Relaxed structures: MoSiGe

Hydrostatic pressure was applied to MoSiGe. The atoms and the lattice relaxed at each pressure.

MoSiGe (P3212), at 3 GPa, relaxed in HSE06 (our DFT code):
{"group": "P3_212", "cell": {"a": 4.65, "c": 6.627}, "sites": [["Ge", "3b", 0.1634, 0.3268, "5/6"], ["Mo", "3b", 0.5015, 0.0029, "5/6"], ["Si", "3b", 0.3339, 0.1669, 0.5]]}

MoSiGe (P3212), at 3 GPa, relaxed in PBEsol (our DFT code):
{"group": "P3_212", "cell": {"a": 4.65, "c": 6.638}, "sites": [["Ge", "3b", 0.164, 0.3279, "5/6"], ["Mo", "3b", 0.5014, 0.0028, "5/6"], ["Si", "3b", 0.3342, 0.1671, 0.5]]}

MoSiGe (P3212), at 3 GPa, relaxed in r2SCAN (our DFT code):
{"group": "P3_212", "cell": {"a": 4.667, "c": 6.652}, "sites": [["Ge", "3b", 0.1636, 0.3272, "5/6"], ["Mo", "3b", 0.5015, 0.003, "5/6"], ["Si", "3b", 0.3339, 0.1669, 0.5]]}

MoSiGe (P3212), at 3 GPa, relaxed in optB88-vdW (VASP):
{"group": "P3_212", "cell": {"a": 4.731, "c": 6.711}, "sites": [["Ge", "3b", 0.164, 0.3279, "5/6"], ["Mo", "3b", 0.5016, 0.0032, "5/6"], ["Si", "3b", 0.3357, 0.1678, 0.5]]}

MoSiGe (P3212), at 3 GPa, relaxed in HISS (our DFT code):
{"group": "P3_212", "cell": {"a": 4.63, "c": 6.588}, "sites": [["Ge", "3b", 0.163, 0.326, "5/6"], ["Mo", "3b", 0.5015, 0.003, "5/6"], ["Si", "3b", 0.3331, 0.1665, 0.5]]}

MoSiGe (P3212), at 6 GPa, relaxed in HSE06 (our DFT code):
{"group": "P3_212", "cell": {"a": 4.628, "c": 6.603}, "sites": [["Ge", "3b", 0.1634, 0.3268, "5/6"], ["Mo", "3b", 0.5015, 0.0029, "5/6"], ["Si", "3b", 0.3337, 0.1668, 0.5]]}

MoSiGe (P3212), at 6 GPa, relaxed in PBEsol (our DFT code):
{"group": "P3_212", "cell": {"a": 4.627, "c": 6.613}, "sites": [["Ge", "3b", 0.164, 0.3279, "5/6"], ["Mo", "3b", 0.5014, 0.0028, "5/6"], ["Si", "3b", 0.3339, 0.1669, 0.5]]}

MoSiGe (P3212), at 6 GPa, relaxed in r2SCAN (our DFT code):
{"group": "P3_212", "cell": {"a": 4.643, "c": 6.627}, "sites": [["Ge", "3b", 0.1636, 0.3272, "5/6"], ["Mo", "3b", 0.5015, 0.003, "5/6"], ["Si", "3b", 0.3336, 0.1668, 0.5]]}

MoSiGe (P3212), at 6 GPa, relaxed in optB88-vdW (VASP):
{"group": "P3_212", "cell": {"a": 4.704, "c": 6.684}, "sites": [["Ge", "3b", 0.1639, 0.3279, "5/6"], ["Mo", "3b", 0.5016, 0.0031, "5/6"], ["Si", "3b", 0.3353, 0.1676, 0.5]]}

MoSiGe (P3212), at 6 GPa, relaxed in HISS (our DFT code):
{"group": "P3_212", "cell": {"a": 4.609, "c": 6.566}, "sites": [["Ge", "3b", 0.163, 0.3261, "5/6"], ["Mo", "3b", 0.5015, 0.003, "5/6"], ["Si", "3b", 0.3329, 0.1665, 0.5]]}

MoSiGe (P3212), at 9 GPa, relaxed in HSE06 (our DFT code):
{"group": "P3_212", "cell": {"a": 4.608, "c": 6.581}, "sites": [["Ge", "3b", 0.0065, 0.5032, 0.5], ["Mo", "3b", 0.3305, 0.1652, 0.5], ["Si", "3b", 0.1666, 0.3332, "5/6"]]}

MoSiGe (P3212), at 9 GPa, relaxed in PBEsol (our DFT code):
{"group": "P3_212", "cell": {"a": 4.606, "c": 6.589}, "sites": [["Ge", "3b", 0.164, 0.3279, "5/6"], ["Mo", "3b", 0.5014, 0.0028, "5/6"], ["Si", "3b", 0.3337, 0.1668, 0.5]]}

MoSiGe (P3212), at 9 GPa, relaxed in r2SCAN (our DFT code):
{"group": "P3_212", "cell": {"a": 4.622, "c": 6.604}, "sites": [["Ge", "3b", 0.1636, 0.3272, "5/6"], ["Mo", "3b", 0.5015, 0.0029, "5/6"], ["Si", "3b", 0.3334, 0.1667, 0.5]]}

MoSiGe (P3212), at 9 GPa, relaxed in optB88-vdW (VASP):
{"group": "P3_212", "cell": {"a": 4.679, "c": 6.659}, "sites": [["Ge", "3b", 0.1639, 0.3279, "5/6"], ["Mo", "3b", 0.5015, 0.0031, "5/6"], ["Si", "3b", 0.335, 0.1675, 0.5]]}

MoSiGe (P3212), at 9 GPa, relaxed in HISS (our DFT code):
{"group": "P3_212", "cell": {"a": 4.59, "c": 6.545}, "sites": [["Ge", "3b", 0.1631, 0.3261, "5/6"], ["Mo", "3b", 0.5015, 0.003, "5/6"], ["Si", "3b", 0.3328, 0.1664, 0.5]]}

MoSiGe (P3212), at 9 GPa, relaxed in LDA (CP2K):
{"group": "P3_212", "cell": {"a": 4.581, "c": 6.547}, "sites": [["Ge", "3b", 0.0059, 0.5029, 0.5], ["Mo", "3b", 0.3307, 0.1653, 0.5], ["Si", "3b", 0.1667, 0.3333, "5/6"]]}
